Relaxed structures: VC

In VC, every V atom was replaced by Nb or Hf. Each began in the structure of VC, and the atoms and the lattice relaxed within its symmetry.

VC (Fm-3m), relaxed in vdW-DF-cx (SIESTA):
{"group": "Fm-3m", "cell": {"a": 4.138}, "sites": [["C", "4b", 0, 0, 0.5], ["V", "4a", 0, 0, 0]]}

HfC (Fm-3m), relaxed in vdW-DF-cx (SIESTA):
{"group": "Fm-3m", "cell": {"a": 4.622}, "sites": [["C", "4b", 0, 0, 0.5], ["Hf", "4a", 0, 0, 0]]}

NbC (Fm-3m), held on the lattice of VC, relaxed in PBEsol (VASP):
{"group": "Fm-3m", "cell": {"a": 4.119}, "sites": [["C", "4b", 0, 0, 0.5], ["Nb", "4a", 0, 0, 0]]}

NbC (Fm-3m), held on the lattice of VC, relaxed in LDA (Quantum ESPRESSO):
{"group": "Fm-3m", "cell": {"a": 4.089}, "sites": [["C", "4b", 0, 0, 0.5], ["Nb", "4a", 0, 0, 0]]}
